Relaxed structures: CuPbF6

The Cu and Pb atoms of CuPbF6 were arranged in different patterns on the sites that they share. All patterns used one cell of 24 atoms with 6 of these sites, and the atoms and the lattice relaxed.

CuPbF6 (R-3), spin-polarized, relaxed in r2SCAN (VASP):
{"group": "R-3", "cell": {"a": 5.189, "c": 14.279}, "sites": [["Cu", "3b", 0, 0, 0.5], ["F", "18f", 0.0146, 0.3718, 0.2473], ["Pb", "3a", 0, 0, 0]]}

CuPbF6 (R-3), spin-polarized, relaxed in PBEsol (VASP):
{"group": "R-3", "cell": {"a": 5.311, "c": 14.153}, "sites": [["Cu", "3b", 0, 0, 0.5], ["F", "18f", 0.015, 0.6288, 0.2471], ["Pb", "3a", 0, 0, 0]]}

CuPbF6 (P3), spin-polarized, relaxed in PBEsol (VASP) (doubtful):
{"group": "P3", "cell": {"a": 5.386, "c": 14.206}, "sites": [["Cu", "1a", 0, 0, 0.5078], ["Cu", "1a", 0, 0, 0.9792], ["Cu", "1c", "2/3", "1/3", 0.8391], ["F", "3d", 0.0013, 0.3821, 0.2442], ["F", "3d", 0.0448, 0.3199, 0.5858], ["F", "3d", 0.0482, 0.7411, 0.0645], ["F", "3d", 0.3074, 0.27, 0.4258], ["F", "3d", 0.3336, 0.0853, 0.9093], ["F", "3d", 0.4062, 0.3882, 0.756], ["Pb", "1b", "1/3", "2/3", 0.1452], ["Pb", "1b", "1/3", "2/3", 0.672], ["Pb", "1c", "2/3", "1/3", 0.3439]]}

CuPbF6 (P-3), spin-polarized, relaxed in PBEsol (VASP) (doubtful):
{"group": "P-3", "cell": {"a": 5.205, "c": 14.755}, "sites": [["Cu", "1b", 0, 0, 0.5], ["Cu", "2d", "1/3", "2/3", 0.6405], ["F", "6g", 0.0165, 0.379, 0.7211], ["F", "6g", 0.0168, 0.3526, 0.1087], ["F", "6g", 0.0701, 0.7394, 0.5715], ["Pb", "1a", 0, 0, 0], ["Pb", "2d", "1/3", "2/3", 0.1968]]}
